Relaxed structures: CdZnSeTe

In CdZnSeTe, every Zn atom was replaced by Be, Mn or Hg. Each began in the structure of CdZnSeTe, and the atoms and the lattice relaxed within its symmetry.

CdBeSeTe (P3m1), relaxed in PBE (GPAW):
{"group": "P3m1", "cell": {"a": 4.147, "c": 14.01}, "sites": [["Be", "1b", "1/3", "2/3", 0.9771], ["Be", "1c", "2/3", "1/3", 0.7716], ["Cd", "1b", "1/3", "2/3", 0.5013], ["Cd", "1c", "2/3", "1/3", 0.2357], ["Se", "1b", "1/3", "2/3", 0.3143], ["Se", "1b", "1/3", "2/3", 0.8168], ["Te", "1c", "2/3", "1/3", 0.0347], ["Te", "1c", "2/3", "1/3", 0.5985]]}

CdMnSeTe (P3m1), spin-polarized, relaxed in PBE (GPAW):
{"group": "P3m1", "cell": {"a": 4.438, "c": 14.387}, "sites": [["Cd", "1b", "1/3", "2/3", 0.4965], ["Cd", "1c", "2/3", "1/3", 0.2517], ["Mn", "1b", "1/3", "2/3", 0.9864], ["Mn", "1c", "2/3", "1/3", 0.7666], ["Se", "1b", "1/3", "2/3", 0.3108], ["Se", "1b", "1/3", "2/3", 0.8094], ["Te", "1c", "2/3", "1/3", 0.0524], ["Te", "1c", "2/3", "1/3", 0.5761]]}

CdHgSeTe (P3m1), relaxed in PBE (GPAW):
{"group": "P3m1", "cell": {"a": 4.544, "c": 14.871}, "sites": [["Cd", "1b", "1/3", "2/3", 0.4917], ["Cd", "1c", "2/3", "1/3", 0.2587], ["Hg", "1b", "1/3", "2/3", 0.9943], ["Hg", "1c", "2/3", "1/3", 0.7548], ["Se", "1b", "1/3", "2/3", 0.3112], ["Se", "1b", "1/3", "2/3", 0.8119], ["Te", "1c", "2/3", "1/3", 0.0659], ["Te", "1c", "2/3", "1/3", 0.5614]]}

CdMnSeTe (P3m1), held on the lattice of CdZnSeTe, spin-polarized, relaxed in PBE (GPAW):
{"group": "P3m1", "cell": {"a": 4.352, "c": 14.387}, "sites": [["Cd", "1b", "1/3", "2/3", 0.4953], ["Cd", "1c", "2/3", "1/3", 0.2507], ["Mn", "1b", "1/3", "2/3", 0.9851], ["Mn", "1c", "2/3", "1/3", 0.7659], ["Se", "1b", "1/3", "2/3", 0.3117], ["Se", "1b", "1/3", "2/3", 0.8098], ["Te", "1c", "2/3", "1/3", 0.0539], ["Te", "1c", "2/3", "1/3", 0.5777]]}
